SrCa3Pd2Ni2As8 (Cm)

SrCa3Pd2Ni2As8 was derived from Sr2PdNiAs4 (Amm2) by replacing 75% of the Sr by Ca in an ordered pattern.

How was it computed?
Structure relaxed by r2SCAN in the program VASP. Relaxed separately: PBEsol (VASP) and the machine-learned potential MACE-MPA-0.

Computing times, on virtual CPUs of a shared Intel Xeon server
Method | k-points | One run
r2SCAN (VASP) | 5×5×4 | not given
PBEsol (VASP) | 5×5×4 | not given
MACE-MPA-0 | n/a | under 1 s on 1 CPU
PBEsol+DMFT (w2dynamics) | 6×6×4 | 21 min on 16 CPUs
One run is the wall time to compute the 16-atom cell from scratch, at fixed geometry with those k-points, plus any analysis of its bands, orbitals and charges, which differs between methods. DMFT's k-points and times are for primitive cells, which can have fewer atoms, and one run covers its bands and all the iterations of its loop.

The properties listed below are for a state with no moment on Ni. The density of states is a broadened average over interpolated bands, and can be 20% or more from the value at the Fermi level itself.

Where are the atoms?
Monoclinic, Cm (No. 8), with a = 8.670 Å, b = 9.031 Å, c = 8.524 Å, β = 104.7°
Ni 4b (0.355, 0.250, 0.420)
As 4b (0.073, 0.251, 0.291), 4b (0.426, 1/4, 0.704), 2a (0.955, 0, 0.853), 2a (0.470, 0, 0.853), 2a (0.824, 0, 0.304), 2a (0.327, 0, 0.303)
Ca 4b (0.251, 0.250, 0.003), 2a (0.644, 0, 0.575)
Sr 2a (0.145, 0, 0.579)
Pd 2a (0.537, 0, 0.149), 2a (0.037, 0, 0.150)

What does the calculation predict?
Property | r2SCAN | PBEsol | MACE-MPA-0
Formation energy (eV/atom) | −0.793 | −0.745 | −0.722
Volume per atom (Å³) | 20.17 | 19.70 | 20.44
Bulk modulus (GPa) | n/a | n/a | 68
Density of states within 0.4 eV of E_F (states/eV per atom) | 0.36 | 0.37 | n/a

It has no band gap in r2SCAN, and the states at the Fermi level are mainly Ni d and As p. Dynamical mean-field theory (PBEsol+DMFT in w2dynamics; U = 8.5 eV and J = 0.93 eV on Ni d; U = 5.1 eV and J = 0.7 eV on Pd d; a static U of 2 eV on As p) describes the paramagnet at 600 K. Such results depend on U and J, and some true Mott insulators stay metals. The paramagnet is a Fermi liquid. It has a mass enhancement of 1.1 and no large unscreened d moment.

What is known of its stability?
At 0 K, MACE-MPA-0 finds no imaginary vibration in a supercell of 64 atoms. Its r2SCAN energy of mixing from Sr2PdNiAs4 and Ca2PdNiAs4 in the Amm2 structure is +6 meV/atom.